Ca3Cu4In2 (C2/m)

Ca3Cu4In2 was modelled from Ca3Ag4In2 (C2/m) by replacing Ag by Cu.

Method
We optimised the atoms and lattice with plane-wave r2SCAN in VASP, keeping the symmetry. For comparison we relaxed it with PBEsol (VASP) and the machine-learned potential PET-OMAD-S.

Computing times, on virtual CPUs of a shared Intel Xeon server
Method | k-points | One run
r2SCAN (VASP) | 8×8×4 | not given
r2SCAN (GPAW) | 8×8×4 | 10 min on 8 CPUs
PBEsol (VASP) | 8×8×4 | not given
PET-OMAD-S | n/a | under 1 s on 1 CPU
One run is the wall time to compute the 9-atom cell from scratch, at fixed geometry with those k-points, plus any analysis of its bands, orbitals and charges, which differs between methods.

The density of states is a broadened average over interpolated bands, and can be 20% or more from the value at the Fermi level itself.

Structure
The crystal is monoclinic (C2/m). Its primitive cell in POSCAR format:
Ca3Cu4In2
1.0
5.6691 -2.1679 0.2091
5.6691 2.1679 0.2091
-3.6607 0 7.8189
Ca Cu In
3 4 2
Direct
0 0 0
0.3714 0.3714 0.2992
0.6286 0.6286 0.7008
0.0802 0.0802 0.4335
0.9198 0.9198 0.5665
0.2666 0.2666 0.9374
0.7334 0.7334 0.0626
0.3311 0.3311 0.6652
0.6689 0.6689 0.3348

Properties
Property | r2SCAN | PBEsol | PET-OMAD-S
Formation energy (eV/atom) | −0.222 | −0.190 | −0.190
Volume per atom (Å³) | 21.72 | 21.10 | 21.07
Bulk modulus (GPa) | n/a | n/a | 54
Density of states at E_F (states/eV per atom) | 0.55 | 0.58 | n/a

It has no band gap in r2SCAN, and the states at the Fermi level are mainly In p, Cu p and Cu d.

Stability
At 0 K, PET-OMAD-S finds no imaginary vibration in a supercell of 72 atoms.